Computed properties of MnCo4Al5 (P4/mmm)

The starting structure is a calculated one from the Alexandria database (agm003649937).

How was it computed?
We optimised the atoms and lattice with plane-wave PBEsol, keeping the symmetry. We then ran the hybrid HISS on the result. For comparison we relaxed it with the machine-learned potential MACE-MPA-0.

Computing times, on virtual CPUs of a shared AMD EPYC server
Method | k-points | One run
PBEsol | 12×12×2 | 53 s on 1 CPU
r2SCAN | 12×12×2 | 43 s on 1 CPU
HISS | 11×11×2 | 51 s on 8 CPUs
MACE-MPA-0 | n/a | under 1 s on 1 CPU
PBEsol+DMFT (w2dynamics) | 12×12×2 | not given
One run is the wall time to compute the 10-atom cell from scratch, at fixed geometry with those k-points, plus any analysis of its bands, orbitals and charges, which differs between methods. DMFT's k-points and times are for primitive cells, which can have fewer atoms, and one run covers its bands and all the iterations of its loop.

The formation energy's elemental references include antiferromagnetic fcc Mn. HISS tends to make a metal's bands too wide and its moments too large, so a GGA is often nearer to measurement. HISS is a doubly range-separated hybrid on PBE, with exact exchange only at middle range. The spins were started parallel, and another order may lie lower.

Where are the atoms?
data_MnCo4Al5
_symmetry_space_group_name_H-M 'P4/mmm'
_symmetry_Int_Tables_number 123
_cell_length_a 2.819
_cell_length_b 2.819
_cell_length_c 14.454
_cell_angle_alpha 90
_cell_angle_beta 90
_cell_angle_gamma 90
loop_
_atom_site_label
_atom_site_fract_x
_atom_site_fract_y
_atom_site_fract_z
Al1 0.5 0.5 0.5
Al2 0.5 0.5 0.1089
Al3 0.5 0.5 0.3042
Mn1 0 0 0
Co1 0 0 0.2066
Co2 0 0 0.4023

What does the calculation predict?
Property | Method and value
Formation energy (eV/atom) | PBEsol gives −0.543, MACE-MPA-0 gives −0.544
Spin moment per atom (μB) | PBEsol gives 0.17, HISS gives 0.42
Volume per atom (Å³) | PBEsol gives 11.49, MACE-MPA-0 gives 11.88
Bulk modulus (GPa) | PBEsol gives 182, MACE-MPA-0 gives 157

It has no band gap in PBEsol, and the states at the Fermi level are mainly Co d and Mn d. It has none in HISS either. The hybrid HSE06 in a DFT program has no result, as its electronic state failed the program's own checks. Dynamical mean-field theory (PBEsol+DMFT in w2dynamics; U = 7.3 eV and J = 0.88 eV on Co d; U = 6 eV and J = 0.76 eV on Mn d) describes the paramagnet at 600 K. Such results depend on U and J. The paramagnet is a bad metal, in which d electrons of Mn scatter too strongly to form quasiparticles, so it has no mass enhancement. It has unscreened d moments of up to 2.0 μB.

What is known of its stability?
At 0 K, PBEsol finds no imaginary vibration at the zone centre, though r2SCAN in a DFT program finds it unstable, with imaginary vibration at the zone centre (down to 195i cm⁻¹).